Relaxed structures: Ba2Rh2Zn

Biaxial strain was applied to Ba2Rh2Zn in the (0001) plane. Positive strain is tensile. Indices refer to the conventional cell of the ordered crystal (R-3m). The atoms and the rest of the lattice relaxed, so that the only stress is the imposed one.

Ba2Rh2Zn (R-3m), relaxed in HISS:
{"group": "R-3m", "cell": {"a": 4.524, "c": 28.326}, "sites": [["Ba", "6c", 0, 0, 0.4229], ["Rh", "6c", 0, 0, 0.3274], ["Zn", "3a", 0, 0, 0]]}

Ba2Rh2Zn (R-3m), -0.8% biaxial strain in the (0001) plane, relaxed in r2SCAN:
{"group": "R-3m", "cell": {"a": 4.476, "c": 28.27}, "sites": [["Ba", "6c", 0, 0, 0.4241], ["Rh", "6c", 0, 0, 0.3268], ["Zn", "3a", 0, 0, 0]]}

Ba2Rh2Zn (R-3m), -0.8% biaxial strain in the (0001) plane, relaxed in PBEsol (doubtful: the cells may differ in a second way, such as a distortion that only some of them made, so their differences needn't come from the stated change):
{"group": "R-3m", "cell": {"a": 4.436, "c": 28.014}, "sites": [["Ba", "6c", 0, 0, 0.4189], ["Rh", "6c", 0, 0, 0.3184], ["Zn", "3a", 0, 0, 0]]}

Ba2Rh2Zn (R-3m), -0.8% biaxial strain in the (0001) plane, relaxed in HSE06:
{"group": "R-3m", "cell": {"a": 4.492, "c": 28.414}, "sites": [["Ba", "6c", 0, 0, 0.4231], ["Rh", "6c", 0, 0, 0.3269], ["Zn", "3a", 0, 0, 0]]}

Ba2Rh2Zn (R-3m), -1.6% biaxial strain in the (0001) plane, relaxed in r2SCAN:
{"group": "R-3m", "cell": {"a": 4.44, "c": 28.326}, "sites": [["Ba", "6c", 0, 0, 0.4243], ["Rh", "6c", 0, 0, 0.3263], ["Zn", "3a", 0, 0, 0]]}

Ba2Rh2Zn (R-3m), -1.6% biaxial strain in the (0001) plane, relaxed in PBEsol (doubtful: the cells may differ in a second way, such as a distortion that only some of them made, so their differences needn't come from the stated change):
{"group": "R-3m", "cell": {"a": 4.4, "c": 27.971}, "sites": [["Ba", "6c", 0, 0, 0.419], ["Rh", "6c", 0, 0, 0.3169], ["Zn", "3a", 0, 0, 0]]}

Ba2Rh2Zn (R-3m), -1.6% biaxial strain in the (0001) plane, relaxed in HSE06:
{"group": "R-3m", "cell": {"a": 4.455, "c": 28.465}, "sites": [["Ba", "6c", 0, 0, 0.4234], ["Rh", "6c", 0, 0, 0.3267], ["Zn", "3a", 0, 0, 0]]}

Ba2Rh2Zn (R-3m), -2.4% biaxial strain in the (0001) plane, relaxed in r2SCAN:
{"group": "R-3m", "cell": {"a": 4.404, "c": 28.821}, "sites": [["Ba", "6c", 0, 0, 0.4207], ["Rh", "6c", 0, 0, 0.3204], ["Zn", "3a", 0, 0, 0]]}

Ba2Rh2Zn (R-3m), -2.4% biaxial strain in the (0001) plane, relaxed in PBEsol (doubtful: the cells may differ in a second way, such as a distortion that only some of them made, so their differences needn't come from the stated change):
{"group": "R-3m", "cell": {"a": 4.365, "c": 27.914}, "sites": [["Ba", "6c", 0, 0, 0.4193], ["Rh", "6c", 0, 0, 0.3152], ["Zn", "3a", 0, 0, 0]]}

Ba2Rh2Zn (R-3m), -2.4% biaxial strain in the (0001) plane, relaxed in HSE06:
{"group": "R-3m", "cell": {"a": 4.419, "c": 28.597}, "sites": [["Ba", "6c", 0, 0, 0.4173], ["Rh", "6c", 0, 0, 0.3142], ["Zn", "3a", 0, 0, 0]]}

Ba2Rh2Zn (R-3m), -2.4% biaxial strain in the (0001) plane, relaxed in HISS:
{"group": "R-3m", "cell": {"a": 4.416, "c": 28.525}, "sites": [["Ba", "6c", 0, 0, 0.4171], ["Rh", "6c", 0, 0, 0.3131], ["Zn", "3a", 0, 0, 0]]}

Ba2Rh2Zn (R-3m), -2.4% biaxial strain in the (0001) plane, other dimensions held, relaxed in r2SCAN:
{"group": "R-3m", "cell": {"a": 4.404, "c": 28.229}, "sites": [["Ba", "6c", 0, 0, 0.425], ["Rh", "6c", 0, 0, 0.3257], ["Zn", "3a", 0, 0, 0]]}

Ba2Rh2Zn (R-3m), -2.4% biaxial strain in the (0001) plane, other dimensions held, relaxed in PBEsol (doubtful: the cells may differ in a second way, such as a distortion that only some of them made, so their differences needn't come from the stated change):
{"group": "R-3m", "cell": {"a": 4.365, "c": 27.832}, "sites": [["Ba", "6c", 0, 0, 0.4194], ["Rh", "6c", 0, 0, 0.315], ["Zn", "3a", 0, 0, 0]]}

Ba2Rh2Zn (R-3m), -2.4% biaxial strain in the (0001) plane, other dimensions held, relaxed in HSE06:
{"group": "R-3m", "cell": {"a": 4.419, "c": 28.363}, "sites": [["Ba", "6c", 0, 0, 0.4239], ["Rh", "6c", 0, 0, 0.3263], ["Zn", "3a", 0, 0, 0]]}
